AuAgPb2 (Fm-3m)

This crystal was built from AuCuZn2 (Fm-3m) by replacing Cu by Sc, then replacing Zn by Ga, then replacing Sc by Ag, then replacing Ga by Pb.

We optimised the atoms and lattice with plane-wave PBE in VASP, keeping the symmetry. For comparison we relaxed it with the machine-learned potential MACE-MPA-0 and PBEsol (GPAW).

Computing times, on virtual CPUs of a shared server
Method | k-points | One run
PBE (VASP) | 9×9×9 | not given
PBEsol (GPAW) | 9×9×9 | 76 s on 2 CPUs
r2SCAN (GPAW) | 9×9×9 | 2.8 min on 2 CPUs
MACE-MPA-0 | n/a | under 1 s on 1 CPU
One run is the wall time to compute the 4-atom cell from scratch, at fixed geometry with those k-points, plus any analysis of its bands, orbitals and charges, which differs between methods.

The density of states is a broadened average over interpolated bands, and can be 20% or more from the value at the Fermi level itself. The Fermi velocity is from interpolated bands, which at times puts it 10 to 20% too low.

data_AuAgPb2
_symmetry_space_group_name_H-M 'Fm-3m'
_symmetry_Int_Tables_number 225
_cell_length_a 7.32
_cell_length_b 7.32
_cell_length_c 7.32
_cell_angle_alpha 90
_cell_angle_beta 90
_cell_angle_gamma 90
loop_
_atom_site_label
_atom_site_fract_x
_atom_site_fract_y
_atom_site_fract_z
Ag1 0 0 0.5
Pb1 0.25 0.25 0.25
Au1 0 0 0

Property | Method and value
Formation energy (eV/atom) | PBE gives 0.034, MACE-MPA-0 gives 0.035, PBEsol gives 0.051
Volume per atom (Å³) | PBE gives 24.51, MACE-MPA-0 gives 24.60, PBEsol gives 22.84
Bulk modulus (GPa) | PBE gives 58, MACE-MPA-0 gives 51
Density of states at E_F (states/eV per atom) | PBE gives 0.41, PBEsol gives 0.40
Shear modulus (GPa) | PBE gives 6, MACE-MPA-0 gives 5
Highest phonon at Γ (cm⁻¹) | PBE gives 68, MACE-MPA-0 gives 67
Mean Fermi velocity (10⁵ m/s) | PBE gives 8.6, PBEsol gives 9.0

It has no band gap in PBE.

At 0 K, PBE finds no imaginary vibration at the zone centre, though MACE-MPA-0 finds a vibration that is very soft or unstable. In PBE it is unstable against its elements.